Relaxed structures: PtAuSn8

Biaxial strain was applied to PtAuSn8 in the (010) plane. Positive strain is tensile. Indices refer to the conventional cell of the ordered crystal (C222). The atoms and the rest of the lattice relaxed, so that the only stress is the imposed one.

PtAuSn8 (C222), -2.4% biaxial strain in the (010) plane, relaxed in PBE (VASP):
{"group": "C222", "cell": {"a": 6.476, "b": 12.066, "c": 6.407}, "sites": [["Au", "2c", 0, 0.5, 0.5], ["Pt", "2a", 0, 0, 0], ["Sn", "8l", 0.1634, 0.1307, 0.6736], ["Sn", "8l", 0.1741, 0.3712, 0.1637]]}

PtAuSn8 (C222), -1.2% biaxial strain in the (010) plane, relaxed in PBE (VASP):
{"group": "C222", "cell": {"a": 6.555, "b": 11.931, "c": 6.486}, "sites": [["Au", "2c", 0, 0.5, 0.5], ["Pt", "2a", 0, 0, 0], ["Sn", "8l", 0.1618, 0.1295, 0.6718], ["Sn", "8l", 0.1731, 0.3727, 0.1612]]}

PtAuSn8 (C222), +1.2% biaxial strain in the (010) plane, relaxed in PBE (VASP):
{"group": "C222", "cell": {"a": 6.714, "b": 11.663, "c": 6.643}, "sites": [["Au", "2c", 0, 0.5, 0.5], ["Pt", "2a", 0, 0, 0], ["Sn", "8l", 0.1589, 0.1264, 0.669], ["Sn", "8l", 0.1718, 0.3758, 0.1571]]}

PtAuSn8 (C222), +2.4% biaxial strain in the (010) plane, relaxed in PBE (VASP):
{"group": "C222", "cell": {"a": 6.794, "b": 11.575, "c": 6.722}, "sites": [["Au", "2c", 0, 0.5, 0.5], ["Pt", "2a", 0, 0, 0], ["Sn", "8l", 0.1575, 0.1255, 0.6688], ["Sn", "8l", 0.1715, 0.3769, 0.1561]]}

PtAuSn8 (C222), +2.4% biaxial strain in the (010) plane, other dimensions held, relaxed in PBE (VASP):
{"group": "C222", "cell": {"a": 6.794, "b": 11.767, "c": 6.722}, "sites": [["Au", "2c", 0, 0.5, 0.5], ["Pt", "2a", 0, 0, 0], ["Sn", "8l", 0.1593, 0.1246, 0.6688], ["Sn", "8l", 0.1732, 0.3774, 0.1558]]}
